Cs2AgCuBrCl5 (Fmm2)

This crystal was derived from Cs2AgCuBr6 (I4/mmm) by replacing 83.3% of the Br by Cl in an ordered pattern.

r2SCAN: meta-GGA DFT (VASP), gave the structure
PBEsol: plane-wave DFT (VASP), relaxed for itself
SevenNet-l3i5: machine-learned potential, relaxed for itself

Computing times, on virtual CPUs of a shared AMD EPYC server
Method | k-points | One run
r2SCAN (VASP) | 5×5×5 | not given
PBEsol (VASP) | 5×5×5 | not given
rSCAN (Quantum ESPRESSO) | 5×5×5 | 23 min on 16 CPUs
HSE06 (Quantum ESPRESSO) | 3×3×3 | 35 min on 16 CPUs
SevenNet-l3i5 | n/a | under 1 s on 1 CPU
One run is the wall time to compute the 10-atom cell from scratch, at fixed geometry with those k-points, plus any analysis of its bands, orbitals and charges, which differs between methods.

The formation energy's elemental references include the Br2 molecule. Optical values are for the mean permittivity over polarisations, from direct transitions, broadened by 0.1 eV or more, and lack excitons, local fields and phonons. They have a k-mesh of their own (8×8×8), which can leave them a few per cent off. In tests on known crystals, the index and extinction at 193 nm were typically 0.1 off, and at times 0.6.

The crystal is orthorhombic (Fmm2). Its primitive cell in POSCAR format:
Cs2AgCuBrCl5
1.0
-3.6654 -3.6654 5.4099
3.6654 3.6654 5.4099
-3.5524 3.5524 -5.4099
Cu Cl Br Ag Cs
1 5 1 1 2
Direct
0.5057 0.5057 0.0114
0.2205 0.2205 0.9978
0.7773 0.7773 0.9978
0.7344 0.7344 0.4688
0.289 0.7149 0.0039
0.7149 0.289 0.0039
0.2635 0.2635 0.527
0.9952 0.9952 0.9903
0.7497 0.2497 0.4995
0.2497 0.7497 0.4995

Cu has 1 Br at 2.43 and 3 Cl at 2.21 to 2.30 Å; Ag has 1 Br at 2.70 and 5 Cl at 2.40 to 2.98 Å.

Property | r2SCAN | PBEsol | SevenNet-l3i5
Formation energy (eV/atom) | −1.340 | −1.170 | −1.142
Volume per atom (Å³) | 28.18 | 26.86 | 30.33
Reflectance at 589 nm (%) | 12.1 | 12.2 | n/a
Refractive index at 589 nm | 1.22 | 1.26 | n/a
Extinction coefficient at 193 nm | 0.31 | 0.45 | n/a
Bulk modulus (GPa) | n/a | n/a | 14

It has no band gap in r2SCAN. The hybrid MN12-SX in the program VASP has no result, as it failed a test of convergence.

At 0 K, SevenNet-l3i5 finds no imaginary vibration in a supercell of 80 atoms.